Relaxed structures: GeF4

Hydrostatic pressure was applied to GeF4. The atoms and the lattice relaxed at each pressure.

GeF4 (I-43m), relaxed in rVV10 (our DFT code) (doubtful: two programs disagree under rVV10):
{"group": "I-43m", "cell": {"a": 5.389}, "sites": [["F", "8c", 0.1848, 0.1848, 0.8152], ["Ge", "2a", 0, 0, 0]]}

GeF4 (I-43m), relaxed in PBEsol+D3 (GPAW):
{"group": "I-43m", "cell": {"a": 5.406}, "sites": [["F", "8c", 0.1833, 0.1833, 0.8167], ["Ge", "2a", 0, 0, 0]]}

GeF4 (I-43m), relaxed in r2SCAN+rVV10+SOC (our DFT code):
{"group": "I-43m", "cell": {"a": 5.27}, "sites": [["F", "8c", 0.1853, 0.1853, 0.8147], ["Ge", "2a", 0, 0, 0]]}

GeF4 (I-43m), relaxed in vdW-DF-cx (SIESTA):
{"group": "I-43m", "cell": {"a": 5.531}, "sites": [["F", "8c", 0.1808, 0.1808, 0.8192], ["Ge", "2a", 0, 0, 0]]}

GeF4 (I-43m), at 2 GPa, relaxed in rVV10 (our DFT code) (doubtful: two programs disagree under rVV10):
{"group": "I-43m", "cell": {"a": 5.198}, "sites": [["F", "8c", 0.1913, 0.1913, 0.8087], ["Ge", "2a", 0, 0, 0]]}

GeF4 (I-43m), at 2 GPa, relaxed in PBEsol+D3 (GPAW):
{"group": "I-43m", "cell": {"a": 5.163}, "sites": [["F", "8c", 0.1917, 0.1917, 0.8083], ["Ge", "2a", 0, 0, 0]]}

GeF4 (I-43m), at 2 GPa, relaxed in r2SCAN+rVV10+SOC (our DFT code):
{"group": "I-43m", "cell": {"a": 5.106}, "sites": [["F", "8c", 0.191, 0.191, 0.809], ["Ge", "2a", 0, 0, 0]]}

GeF4 (I-43m), at 2 GPa, relaxed in vdW-DF-cx (SIESTA):
{"group": "I-43m", "cell": {"a": 5.26}, "sites": [["F", "8c", 0.1899, 0.1899, 0.8101], ["Ge", "2a", 0, 0, 0]]}

GeF4 (I-43m), at 4 GPa, relaxed in HSE06+D3 (VASP) (doubtful: two programs disagree under rVV10):
{"group": "I-43m", "cell": {"a": 5.081}, "sites": [["F", "8c", 0.1915, 0.1915, 0.8085], ["Ge", "2a", 0, 0, 0]]}

GeF4 (I-43m), at 4 GPa, relaxed in rVV10 (our DFT code) (doubtful: two programs disagree under rVV10):
{"group": "I-43m", "cell": {"a": 5.089}, "sites": [["F", "8c", 0.1951, 0.1951, 0.8049], ["Ge", "2a", 0, 0, 0]]}

GeF4 (I-43m), at 4 GPa, relaxed in r2SCAN+D3(BJ) (our DFT code) (doubtful: two programs disagree under rVV10):
{"group": "I-43m", "cell": {"a": 5.03}, "sites": [["F", "8c", 0.1937, 0.1937, 0.8063], ["Ge", "2a", 0, 0, 0]]}

GeF4 (I-43m), at 4 GPa, relaxed in PBEsol+D3 (GPAW):
{"group": "I-43m", "cell": {"a": 5.048}, "sites": [["F", "8c", 0.196, 0.196, 0.804], ["Ge", "2a", 0, 0, 0]]}

GeF4 (I-43m), at 4 GPa, relaxed in r2SCAN+rVV10+SOC (our DFT code):
{"group": "I-43m", "cell": {"a": 5.007}, "sites": [["F", "8c", 0.1946, 0.1946, 0.8054], ["Ge", "2a", 0, 0, 0]]}

GeF4 (I-43m), at 4 GPa, relaxed in vdW-DF-cx (SIESTA):
{"group": "I-43m", "cell": {"a": 5.131}, "sites": [["F", "8c", 0.1943, 0.1943, 0.8057], ["Ge", "2a", 0, 0, 0]]}

GeF4 (I-43m), at 6 GPa, relaxed in PBEsol+D3 (GPAW):
{"group": "I-43m", "cell": {"a": 4.964}, "sites": [["F", "8c", 0.1991, 0.1991, 0.8009], ["Ge", "2a", 0, 0, 0]]}

GeF4 (I-43m), at 6 GPa, relaxed in r2SCAN+rVV10+SOC (our DFT code):
{"group": "I-43m", "cell": {"a": 4.935}, "sites": [["F", "8c", 0.1973, 0.1973, 0.8027], ["Ge", "2a", 0, 0, 0]]}

GeF4 (I-43m), at 6 GPa, relaxed in vdW-DF-cx (SIESTA):
{"group": "I-43m", "cell": {"a": 5.045}, "sites": [["F", "8c", 0.1974, 0.1974, 0.8026], ["Ge", "2a", 0, 0, 0]]}
